Crystal record: SnSiP2 (R3m)

This crystal was built from PbSiP2 (R3m; itself made from GaAs by substitution) by replacing Pb by Sn.

Method
The geometry is from rev-vdW-DF2 (VASP, 500 eV cutoff) under symmetry constraints. Single-point runs followed with the hybrid HSE06@PBE (GPAW) and GLLB-SC (GPAW).

Computing times, on virtual CPUs of a shared server
Method | k-points | One run
rev-vdW-DF2 (VASP) | 12×12×12 | not given
GLLB-SC (GPAW) | 12×12×12 | 6.9 min on 2 CPUs
HSE06@PBE (GPAW) | 7×7×7 | 27 min on 4 CPUs
One run is the wall time to compute the 4-atom cell from scratch, at fixed geometry with those k-points, plus any analysis of its bands, orbitals and charges, which differs between methods.

A machine-learned potential finds that this structure, once disturbed, distorts and gains at least 27 meV per atom. The HSE06@PBE k-mesh misses a band edge, which was reached by a step of 0.33 eV along the rev-vdW-DF2 bands. The formation energy's elemental references include orthorhombic P.

Structure
{"space_group": "R3m (No. 160, hexagonal axes)", "abc_angstrom": [3.701, 3.701, 25.941], "angles": [90, 90, 120], "sites": [["Si", "3a", 0, 0, 0.485], ["P", "3a", 0, 0, 0.8549], ["P", "3a", 0, 0, 0.3992], ["Sn", "3a", 0, 0, 0.011]]}

Si has 4 P at 2.23 to 2.34 Å; Sn has 3 P at 2.57 Å.

Properties
Property | rev-vdW-DF2 | HSE06@PBE | GLLB-SC
Band gap (eV) | 0.48 | 1.04 | 1.18
Formation energy (eV/atom) | −0.009 | n/a | n/a
Volume per atom (Å³) | 25.65 | n/a | n/a
Harmonic-mean electron mass (m_e) | 0.313 | n/a | 0.350

In rev-vdW-DF2 the gap is indirect; the valence edge is mainly P p.